Relaxed structures: Ga2Al3PAs4

One point defect at a time was put into Ga2Al3PAs4: Ga vacancy (next to 4 As); Al-on-Ga antisite (next to 4 As); Al-on-As antisite (site 2 of 4). The perfect cell has 30 atoms. Its lattice was held, and the atoms relaxed.

Ga2Al3PAs4 (Imm2), relaxed in r2SCAN:
{"group": "Imm2", "cell": {"a": 3.985, "b": 3.986, "c": 28.12}, "sites": [["Al", "2a", 0, 0, 0.2014], ["Al", "2a", 0, 0, 0.3972], ["Al", "2a", 0, 0, 0.9986], ["As", "2b", 0, 0.5, 0.0493], ["As", "2b", 0, 0.5, 0.2519], ["As", "2b", 0, 0.5, 0.4479], ["As", "2b", 0, 0.5, 0.6508], ["Ga", "2a", 0, 0, 0.6], ["Ga", "2a", 0, 0, 0.8027], ["P", "2b", 0, 0.5, 0.8501]]}

Ga2Al3PAs4 (Imm2), relaxed in PBEsol:
{"group": "Imm2", "cell": {"a": 3.982, "b": 3.982, "c": 28.076}, "sites": [["Al", "2a", 0, 0, 0.0014], ["Al", "2a", 0, 0, 0.6029], ["Al", "2a", 0, 0, 0.7985], ["As", "2b", 0, 0.5, 0.0522], ["As", "2b", 0, 0.5, 0.2479], ["As", "2b", 0, 0.5, 0.4507], ["As", "2b", 0, 0.5, 0.8493], ["Ga", "2a", 0, 0, 0.1972], ["Ga", "2a", 0, 0, 0.4], ["P", "2b", 0, 0.5, 0.65]]}

Ga2Al3PAs4 (Imm2), relaxed in r2SCAN+D3(BJ):
{"group": "Imm2", "cell": {"a": 3.968, "b": 3.968, "c": 27.991}, "sites": [["Al", "2a", 0, 0, 0.2014], ["Al", "2a", 0, 0, 0.3972], ["Al", "2a", 0, 0, 0.9986], ["As", "2b", 0, 0.5, 0.0493], ["As", "2b", 0, 0.5, 0.2519], ["As", "2b", 0, 0.5, 0.4479], ["As", "2b", 0, 0.5, 0.6508], ["Ga", "2a", 0, 0, 0.6], ["Ga", "2a", 0, 0, 0.8027], ["P", "2b", 0, 0.5, 0.8501]]}

A neutral Ga vacancy (next to 4 As) in Ga2Al3PAs4 (Imm2), 30-atom cell, relaxed in r2SCAN:
29
Lattice="3.9857 3.9855 0 7.9714 -3.9855 0 -1.9929 -1.9927 -14.0601" pbc="T T T"
Al 1.96 -1.983 -14.055
Al 6.011 -2.003 -14.055
As 5.976 -3.99 -12.61
As 1.995 0.004 -12.61
As 5.979 0 -12.609
Al 3.987 -3.984 -11.179
Al 0 0 -11.18
Al 3.984 -0.002 -11.179
P 0.002 -1.995 -9.844
P 3.986 -1.993 -9.844
P 7.969 -1.991 -9.844
Ga 1.995 -1.992 -8.503
Ga 5.976 -1.993 -8.503
Ga 1.993 1.993 -8.501
As 5.983 -3.982 -7.07
As 1.988 -0.004 -7.07
As 5.979 0 -7.07
Al 0 0 -5.593
Al 3.975 0.033 -5.628
Al 7.982 -0.033 -5.628
As 3.986 -1.993 -4.248
As 8.041 -1.991 -4.175
As 3.916 1.991 -4.175
Ga 6.017 -2.031 -2.813
Ga 5.94 2.031 -2.813
As 9.962 -0.07 -1.453
As 1.995 0.07 -1.453
As 5.979 0 -1.38
Al 0 0 -0.031

A neutral Ga vacancy (next to 4 As) in Ga2Al3PAs4 (Imm2), 30-atom cell, relaxed in PBEsol:
29
Lattice="3.982 3.9823 0 7.964 -3.9823 0 -1.991 -1.9911 -14.0379" pbc="T T T"
As 5.968 -3.996 -12.609
As 1.996 0.014 -12.609
As 5.973 0 -12.616
Al 3.98 -3.978 -11.169
Al 0 0 -11.168
Al 3.984 -0.004 -11.169
P 0.005 -1.996 -9.825
P 3.982 -1.991 -9.825
P 7.959 -1.986 -9.825
Ga 1.996 -1.994 -8.48
Ga 5.968 -1.989 -8.48
Ga 1.991 1.991 -8.481
As 5.986 -3.976 -7.043
As 1.978 -0.006 -7.043
As 5.973 0 -7.036
Al 7.982 -0.058 -5.592
Al 3.964 0.058 -5.592
Al 0 0 -5.541
As 3.982 -1.991 -4.236
As 8.124 -1.997 -4.084
As 3.822 1.997 -4.084
Ga 6.021 -2.04 -2.808
Ga 5.925 2.04 -2.808
As 9.96 -0.163 -1.537
As 1.986 0.163 -1.537
As 5.973 0 -1.384
Al 0 0 -0.076
Al 3.924 0.018 -0.024
Al 8.022 -0.018 -0.024

A neutral Ga vacancy (next to 4 As) in Ga2Al3PAs4 (Imm2), 30-atom cell, relaxed in r2SCAN+D3(BJ):
29
Lattice="3.9676 3.9675 0 7.9352 -3.9675 0 -1.9838 -1.9838 -13.9957" pbc="T T T"
As 5.948 -3.975 -12.559
As 1.988 0.007 -12.559
As 5.951 0 -12.562
Al 3.968 -3.965 -11.132
Al 0 0 -11.131
Al 3.968 -0.003 -11.132
P 0.003 -1.987 -9.799
P 3.968 -1.984 -9.799
P 7.932 -1.98 -9.799
Ga 1.987 -1.985 -8.46
Ga 5.948 -1.983 -8.46
Ga 1.984 1.984 -8.46
As 5.959 -3.962 -7.032
As 1.976 -0.005 -7.032
As 5.951 0 -7.027
Al 0 0 -5.553
Al 3.953 0.04 -5.592
Al 7.949 -0.04 -5.592
As 3.968 -1.984 -4.226
As 8.036 -1.984 -4.13
As 3.867 1.984 -4.13
Ga 5.994 -2.026 -2.8
Ga 5.909 2.026 -2.8
As 9.919 -0.101 -1.473
As 1.983 0.101 -1.473
As 5.951 0 -1.376
Al 0 0 -0.046
Al 3.928 0.014 -0.005
Al 7.975 -0.014 -0.005

A neutral Al-on-Ga antisite (next to 4 As) in Ga2Al3PAs4 (Imm2), 30-atom cell, relaxed in r2SCAN:
30
Lattice="3.9857 3.9855 0 7.9714 -3.9855 0 -1.9929 -1.9927 -14.0601" pbc="T T T"
Al 1.991 -1.994 -14.02
Al 5.98 -1.991 -14.02
Al 1.993 1.993 -14.019
As 5.979 -3.985 -12.595
As 1.992 -0.001 -12.595
As 5.979 0 -12.594
Al 3.986 -3.985 -11.17
Al 0 0 -11.17
Al 3.985 0 -11.17
P 0 -1.993 -9.846
P 3.986 -1.993 -9.846
P 7.972 -1.993 -9.846
Ga 1.993 -1.992 -8.512
Ga 5.979 -1.993 -8.512
Ga 1.993 1.993 -8.513
As 5.978 -3.986 -7.085
As 1.994 0.001 -7.085
As 5.979 0 -7.086
Al 0 0 -5.666
Al 3.987 0.002 -5.664
Al 7.97 -0.002 -5.664
As 3.986 -1.993 -4.241
As 7.973 -1.994 -4.241
As 3.984 1.994 -4.241
Ga 5.977 -1.991 -2.812
Al 1.993 1.993 -2.813
Ga 5.98 1.991 -2.812
As 1.992 0.002 -1.385
As 5.979 0 -1.384
As 9.965 -0.002 -1.385

A neutral Al-on-Ga antisite (next to 4 As) in Ga2Al3PAs4 (Imm2), 30-atom cell, relaxed in PBEsol:
30
Lattice="3.982 3.9823 0 7.964 -3.9823 0 -1.991 -1.9911 -14.0379" pbc="T T T"
Al 1.99 -1.993 -13.997
Al 5.974 -1.989 -13.997
Al 1.991 1.991 -13.995
As 5.974 -3.982 -12.572
As 1.99 -0.001 -12.572
As 5.973 0 -12.57
Al 3.983 -3.982 -11.147
Al 0 0 -11.147
Al 3.981 0 -11.147
P 0 -1.991 -9.827
P 3.982 -1.991 -9.827
P 7.964 -1.991 -9.827
Ga 1.991 -1.991 -8.503
Ga 5.973 -1.992 -8.503
Ga 1.991 1.991 -8.503
As 5.972 -3.983 -7.08
As 1.992 0.001 -7.08
As 5.973 0 -7.081
Al 0 0 -5.659
Al 3.984 0.001 -5.657
Al 7.962 -0.001 -5.657
As 3.982 -1.991 -4.233
As 7.963 -1.992 -4.234
As 3.983 1.992 -4.234
Ga 5.971 -1.99 -2.808
Al 1.991 1.991 -2.809
Ga 5.975 1.99 -2.808
As 1.99 0 -1.384
As 5.973 0 -1.384
As 9.956 0 -1.384

A neutral Al-on-Ga antisite (next to 4 As) in Ga2Al3PAs4 (Imm2), 30-atom cell, relaxed in r2SCAN+D3(BJ):
30
Lattice="3.9676 3.9675 0 7.9352 -3.9675 0 -1.9838 -1.9838 -13.9957" pbc="T T T"
Al 1.982 -1.985 -13.956
Al 5.953 -1.982 -13.956
Al 1.984 1.984 -13.955
As 5.952 -3.967 -12.537
As 1.983 -0.001 -12.537
As 5.951 0 -12.536
Al 3.968 -3.968 -11.118
Al 0 0 -11.118
Al 3.967 0 -11.118
P 0 -1.984 -9.8
P 3.968 -1.984 -9.8
P 7.935 -1.984 -9.8
Ga 1.984 -1.983 -8.474
Ga 5.952 -1.984 -8.474
Ga 1.984 1.984 -8.474
As 5.951 -3.968 -7.053
As 1.985 0.001 -7.053
As 5.951 0 -7.054
Al 0 0 -5.64
Al 3.969 0.002 -5.638
Al 7.934 -0.002 -5.638
As 3.968 -1.984 -4.221
As 7.936 -1.985 -4.221
As 3.966 1.985 -4.221
Ga 5.95 -1.982 -2.799
Al 1.984 1.984 -2.8
Ga 5.953 1.982 -2.799
As 1.983 0.002 -1.379
As 5.951 0 -1.378
As 9.92 -0.002 -1.379

A neutral Al-on-As antisite (site 2 of 4) in Ga2Al3PAs4 (Imm2), 30-atom cell, spin-polarized, relaxed in r2SCAN:
30
Lattice="3.9857 3.9855 0 7.9714 -3.9855 0 -1.9929 -1.9927 -14.0601" pbc="T T T"
Al 2.015 -1.988 -13.995
Al 5.979 -1.993 -13.975
Al 9.942 -1.997 -13.995
As 5.981 -3.993 -12.575
As 1.993 0 -12.581
As 5.976 0.007 -12.575
Al 3.986 -3.985 -11.173
Al 0.007 -0.009 -11.174
Al 3.979 0.009 -11.174
P 0 -1.993 -9.86
P 3.984 -1.987 -9.868
P 7.973 -1.998 -9.868
Ga 1.993 -2.012 -8.554
Ga 5.979 -1.993 -8.555
Ga 9.964 -1.973 -8.554
As 1.993 0 -7.173
As 5.939 -3.973 -7.118
As 6.018 -0.012 -7.118
Al 7.971 -3.957 -5.794
Al 3.986 -0.029 -5.794
Al 7.971 0 -5.629
As 3.978 -1.95 -4.221
As 7.979 -2.035 -4.221
Al 3.986 1.993 -4.172
Ga 5.979 -1.993 -2.798
Ga 1.996 1.972 -2.738
Ga 5.975 2.013 -2.738
As 6.006 -0.013 -1.354
As 9.936 0.013 -1.354
As 1.993 0 -1.295

A neutral Al-on-As antisite (site 2 of 4) in Ga2Al3PAs4 (Imm2), 30-atom cell, spin-polarized, relaxed in PBEsol:
30
Lattice="3.982 3.9823 0 7.964 -3.9823 0 -1.991 -1.9911 -14.0379" pbc="T T T"
Al 2.014 -1.988 -13.975
Al 9.932 -1.994 -13.975
Al 5.973 -1.991 -13.945
As 5.978 -3.992 -12.551
As 1.991 0 -12.565
As 5.968 0.01 -12.551
Al 3.982 -3.982 -11.151
Al 0.01 -0.011 -11.152
Al 3.972 0.011 -11.152
P 3.978 -1.984 -9.852
P 7.968 -1.998 -9.852
P 0 -1.991 -9.839
Ga 5.973 -1.991 -8.552
Ga 1.992 -2.012 -8.541
Ga 9.954 -1.97 -8.541
As 1.991 0 -7.161
As 5.933 -3.965 -7.112
As 6.013 -0.017 -7.112
Al 7.96 -3.957 -5.779
Al 3.986 -0.025 -5.779
Al 7.964 0 -5.623
As 7.977 -2.035 -4.208
As 3.969 -1.947 -4.208
Al 3.982 1.991 -4.173
Ga 5.973 -1.991 -2.798
Ga 1.998 1.978 -2.735
Ga 5.966 2.004 -2.735
As 6.004 -0.016 -1.354
As 9.924 0.016 -1.354
As 1.991 0 -1.303

A neutral Al-on-As antisite (site 2 of 4) in Ga2Al3PAs4 (Imm2), 30-atom cell, spin-polarized, relaxed in r2SCAN+D3(BJ):
30
Lattice="3.9676 3.9675 0 7.9352 -3.9675 0 -1.9838 -1.9838 -13.9957" pbc="T T T"
Al 2.008 -1.979 -13.931
Al 5.951 -1.984 -13.91
Al 9.895 -1.989 -13.931
As 5.954 -3.976 -12.517
As 1.984 0 -12.523
As 5.949 0.008 -12.517
Al 3.968 -3.968 -11.121
Al 0.006 -0.009 -11.122
Al 3.961 0.009 -11.122
P 0 -1.984 -9.813
P 3.967 -1.978 -9.822
P 7.936 -1.99 -9.822
Ga 1.985 -2.004 -8.515
Ga 5.951 -1.984 -8.515
Ga 9.918 -1.963 -8.515
As 5.91 -3.956 -7.085
As 1.984 0 -7.141
As 5.992 -0.012 -7.085
Al 7.935 -3.945 -5.767
Al 3.968 -0.023 -5.767
Al 7.935 0 -5.601
As 7.943 -2.029 -4.202
As 3.96 -1.938 -4.202
Al 3.968 1.984 -4.15
Ga 5.951 -1.984 -2.787
Ga 1.984 1.962 -2.726
Ga 5.951 2.005 -2.726
As 1.984 0 -1.289
As 5.98 -0.013 -1.35
As 9.89 0.013 -1.35
